Relaxed structures: GeSb2SeTe3

One point defect at a time was put into a sheet of GeSb2SeTe3: Ge-on-Te antisite (next to 3 Ge and 3 Sb); Se-on-Sb antisite (site 1 of 2); Ge-on-Se antisite. The perfect cell has 28 atoms. Its lattice was held, and the atoms relaxed.

A sheet of GeSb2SeTe3, relaxed in PBE (GPAW):
28
Lattice="8.3996 0 0 -4.1998 7.2743 0 0 0 23.7535" pbc="T T F"
Te 0 0 6.452
Te 4.2 0 6.452
Te -2.1 3.637 6.452
Te 2.1 3.637 6.452
Sb 0 2.425 8.194
Sb 4.2 2.425 8.194
Sb -2.1 6.062 8.194
Sb 2.1 6.062 8.194
Se 2.1 1.212 10.022
Se 6.3 1.212 10.022
Se 0 4.85 10.022
Se 4.2 4.85 10.022
Sb 0 0 11.842
Sb 4.2 0 11.842
Sb -2.1 3.637 11.842
Sb 2.1 3.637 11.842
Te 0 2.425 13.61
Te 4.2 2.425 13.61
Te -2.1 6.062 13.61
Te 2.1 6.062 13.61
Ge 2.1 1.212 15.892
Ge 6.3 1.212 15.892
Ge 0 4.85 15.892
Ge 4.2 4.85 15.892
Te 0 0 17.324
Te 4.2 0 17.324
Te -2.1 3.637 17.324
Te 2.1 3.637 17.324

A neutral Ge-on-Te antisite (next to 3 Ge and 3 Sb) in a sheet of GeSb2SeTe3, 28-atom cell, relaxed in PBE (GPAW):
28
Lattice="8.3996 0 0 -4.1998 7.2743 0 0 0 23.7535" pbc="T T F"
Te 4.2 0 6.483
Te 2.119 3.648 6.488
Te 6.28 3.648 6.488
Te 4.2 7.252 6.488
Sb 0 2.425 8.169
Sb 4.2 2.443 8.277
Sb -2.116 6.053 8.277
Sb 2.116 6.053 8.277
Se 4.2 4.85 9.941
Se 2.109 1.207 10.047
Se 6.291 1.207 10.047
Se 0 4.86 10.047
Sb 4.2 0 11.742
Sb 0 0.13 12.017
Sb -1.988 3.572 12.017
Sb 1.988 3.572 12.017
Te 4.2 2.403 13.629
Te -2.081 6.073 13.629
Te 2.081 6.073 13.629
Ge 0 2.425 13.674
Ge 2.003 1.268 15.769
Ge 6.397 1.268 15.769
Ge 0 4.738 15.769
Ge 4.2 4.85 15.795
Te 4.2 0 17.075
Te 0 0.003 17.262
Te -2.097 3.636 17.262
Te 2.097 3.636 17.262

A neutral Se-on-Sb antisite (site 1 of 2) in a sheet of GeSb2SeTe3, 28-atom cell, spin-polarized, relaxed in PBE (GPAW):
28
Lattice="8.3996 0 0 -4.1998 7.2743 0 0 0 23.7535" pbc="T T F"
Te 0 0 6.396
Te 4.2 0.014 6.439
Te 2.112 3.63 6.439
Te 6.288 3.63 6.439
Sb 0 2.446 8.105
Sb -2.081 6.051 8.105
Sb 2.081 6.051 8.105
Sb 4.2 2.425 8.338
Se 2.136 1.233 10.039
Se 6.263 1.233 10.039
Se 0 4.85 9.952
Se 4.2 4.808 10.039
Sb 4.2 0.047 11.697
Sb 2.14 3.614 11.697
Sb 6.259 3.614 11.697
Se 0 0 12.697
Te 4.2 2.425 13.527
Te 0 2.582 13.67
Te -1.964 5.983 13.67
Te 1.964 5.983 13.67
Ge 2.071 1.196 15.829
Ge 6.328 1.196 15.829
Ge 4.2 4.882 15.829
Ge 0 4.85 15.951
Te 0 0 17.317
Te 4.2 0.044 17.276
Te 2.138 3.615 17.276
Te 6.261 3.615 17.276

A neutral Ge-on-Se antisite in a sheet of GeSb2SeTe3, 28-atom cell, relaxed in PBE (GPAW):
28
Lattice="8.3996 0 0 -4.1998 7.2743 0 0 0 23.7535" pbc="T T F"
Te 0.019 0.011 6.513
Te 4.181 0.011 6.513
Te -2.1 3.637 6.511
Te 2.1 3.615 6.513
Sb 2.1 6.062 8.236
Sb 0.043 2.4 8.281
Sb 4.157 2.4 8.281
Sb -2.1 6.112 8.281
Se 6.3 1.214 10.039
Se -0.001 4.849 10.039
Se 4.201 4.849 10.039
Ge 2.1 1.212 10.078
Sb 0.051 0.029 11.779
Sb 4.149 0.029 11.779
Sb 2.1 3.579 11.779
Sb -2.1 3.637 11.866
Te 0.004 2.422 13.602
Te 4.196 2.422 13.602
Te -2.1 6.067 13.602
Te 2.1 6.062 13.713
Ge 2.1 1.212 15.843
Ge 6.3 1.168 15.806
Ge 0.039 4.872 15.806
Ge 4.161 4.872 15.806
Te -2.1 3.637 17.208
Te 2.1 3.644 17.277
Te 0.006 7.271 17.277
Te 4.194 7.271 17.277
